Relaxed structures: TiMoN2

In TiMoN2, every Mo atom was replaced by Nb or W. Each began in the structure of TiMoN2, and the atoms and the lattice relaxed within its symmetry.

TiMoN2 (P-6m2), relaxed in vdW-DF-C09 (SIESTA):
{"group": "P-6m2", "cell": {"a": 2.847, "c": 5.55}, "sites": [["Mo", "1e", "2/3", "1/3", 0], ["N", "2h", "1/3", "2/3", 0.2461], ["Ti", "1f", "2/3", "1/3", 0.5]]}

TiNbN2 (P-6m2), relaxed in PBEsol (Quantum ESPRESSO):
{"group": "P-6m2", "cell": {"a": 2.907, "c": 5.521}, "sites": [["N", "2h", "1/3", "2/3", 0.255], ["Nb", "1e", "2/3", "1/3", 0], ["Ti", "1f", "2/3", "1/3", 0.5]]}

TiNbN2 (P-6m2), relaxed in vdW-DF-C09 (SIESTA):
{"group": "P-6m2", "cell": {"a": 2.912, "c": 5.547}, "sites": [["N", "2h", "1/3", "2/3", 0.2553], ["Nb", "1e", "2/3", "1/3", 0], ["Ti", "1f", "2/3", "1/3", 0.5]]}

TiWN2 (P-6m2), relaxed in PBEsol (Quantum ESPRESSO):
{"group": "P-6m2", "cell": {"a": 2.843, "c": 5.565}, "sites": [["N", "2h", "1/3", "2/3", 0.2432], ["Ti", "1f", "2/3", "1/3", 0.5], ["W", "1e", "2/3", "1/3", 0]]}

TiNbN2 (P-6m2), held on the lattice of TiMoN2, relaxed in PBEsol (Quantum ESPRESSO):
{"group": "P-6m2", "cell": {"a": 2.84, "c": 5.525}, "sites": [["N", "2h", "1/3", "2/3", 0.2564], ["Nb", "1e", "2/3", "1/3", 0], ["Ti", "1f", "2/3", "1/3", 0.5]]}
